Relaxed structures: SnGe

Biaxial strain was applied to SnGe in the (110) plane. Positive strain is tensile. The atoms and the rest of the lattice relaxed, so that the only stress is the imposed one.

SnGe (F-43m), relaxed in mBEEF (VASP):
{"group": "F-43m", "cell": {"a": 6.132}, "sites": [["Ge", "4d", 0.25, 0.25, 0.75], ["Sn", "4a", 0, 0, 0]]}

SnGe (F-43m), -0.75% biaxial strain in the (110) plane, relaxed in r2SCAN (VASP):
{"group": "Imm2", "cell": {"a": 4.3, "b": 4.35, "c": 6.081}, "sites": [["Ge", "2b", 0, 0.5, 0.7509], ["Sn", "2a", 0, 0, 0.9991]]}

SnGe (F-43m), -0.75% biaxial strain in the (110) plane, relaxed in PBEsol (Quantum ESPRESSO):
{"group": "Imm2", "cell": {"a": 4.288, "b": 4.343, "c": 6.064}, "sites": [["Ge", "2b", 0, 0.5, 0.7511], ["Sn", "2a", 0, 0, 0.9989]]}

SnGe (F-43m), -0.75% biaxial strain in the (110) plane, relaxed in LDA (GPAW):
{"group": "Imm2", "cell": {"a": 4.245, "b": 4.3, "c": 6.003}, "sites": [["Ge", "2b", 0, 0.5, 0.7511], ["Sn", "2a", 0, 0, 0.9989]]}

SnGe (F-43m), -0.75% biaxial strain in the (110) plane, relaxed in mBEEF (VASP):
{"group": "Imm2", "cell": {"a": 4.304, "b": 4.348, "c": 6.086}, "sites": [["Ge", "2b", 0, 0.5, 0.2494], ["Sn", "2a", 0, 0, 0.0006]]}

SnGe (F-43m), -1.5% biaxial strain in the (110) plane, relaxed in r2SCAN (VASP):
{"group": "Imm2", "cell": {"a": 4.268, "b": 4.37, "c": 6.035}, "sites": [["Ge", "2b", 0, 0.5, 0.7518], ["Sn", "2a", 0, 0, 0.9982]]}

SnGe (F-43m), -1.5% biaxial strain in the (110) plane, relaxed in PBEsol (Quantum ESPRESSO):
{"group": "Imm2", "cell": {"a": 4.256, "b": 4.367, "c": 6.018}, "sites": [["Ge", "2b", 0, 0.5, 0.7523], ["Sn", "2a", 0, 0, 0.9977]]}

SnGe (F-43m), -1.5% biaxial strain in the (110) plane, relaxed in LDA (GPAW):
{"group": "Imm2", "cell": {"a": 4.213, "b": 4.323, "c": 5.958}, "sites": [["Ge", "2b", 0, 0.5, 0.7523], ["Sn", "2a", 0, 0, 0.9977]]}

SnGe (F-43m), -2.25% biaxial strain in the (110) plane, relaxed in r2SCAN (VASP):
{"group": "Imm2", "cell": {"a": 4.235, "b": 4.391, "c": 5.989}, "sites": [["Ge", "2b", 0, 0.5, 0.2471], ["Sn", "2a", 0, 0, 0.0029]]}

SnGe (F-43m), -2.25% biaxial strain in the (110) plane, relaxed in PBEsol (Quantum ESPRESSO):
{"group": "Imm2", "cell": {"a": 4.223, "b": 4.392, "c": 5.972}, "sites": [["Ge", "2b", 0, 0.5, 0.7536], ["Sn", "2a", 0, 0, 0.9964]]}

SnGe (F-43m), -2.25% biaxial strain in the (110) plane, relaxed in LDA (GPAW):
{"group": "Imm2", "cell": {"a": 4.181, "b": 4.349, "c": 5.912}, "sites": [["Ge", "2b", 0, 0.5, 0.2464], ["Sn", "2a", 0, 0, 0.0036]]}

SnGe (F-43m), -2.25% biaxial strain in the (110) plane, relaxed in rSCAN (GPAW):
{"group": "Imm2", "cell": {"a": 4.232, "b": 4.388, "c": 5.984}, "sites": [["Ge", "2b", 0, 0.5, 0.7529], ["Sn", "2a", 0, 0, 0.9971]]}

SnGe (F-43m), -2.25% biaxial strain in the (110) plane, relaxed in mBEEF (VASP):
{"group": "Imm2", "cell": {"a": 4.239, "b": 4.375, "c": 5.994}, "sites": [["Ge", "2b", 0, 0.5, 0.752], ["Sn", "2a", 0, 0, 0.998]]}

SnGe (F-43m), -2.25% biaxial strain in the (110) plane, other dimensions held, relaxed in r2SCAN (VASP):
{"group": "Imm2", "cell": {"a": 4.235, "b": 4.333, "c": 5.989}, "sites": [["Ge", "2b", 0, 0.5, 0.2482], ["Sn", "2a", 0, 0, 0.0018]]}

SnGe (F-43m), -2.25% biaxial strain in the (110) plane, other dimensions held, relaxed in PBEsol (Quantum ESPRESSO):
{"group": "Imm2", "cell": {"a": 4.223, "b": 4.32, "c": 5.972}, "sites": [["Ge", "2b", 0, 0.5, 0.752], ["Sn", "2a", 0, 0, 0.998]]}

SnGe (F-43m), -2.25% biaxial strain in the (110) plane, other dimensions held, relaxed in LDA (GPAW):
{"group": "Imm2", "cell": {"a": 4.181, "b": 4.277, "c": 5.912}, "sites": [["Ge", "2b", 0, 0.5, 0.248], ["Sn", "2a", 0, 0, 0.002]]}
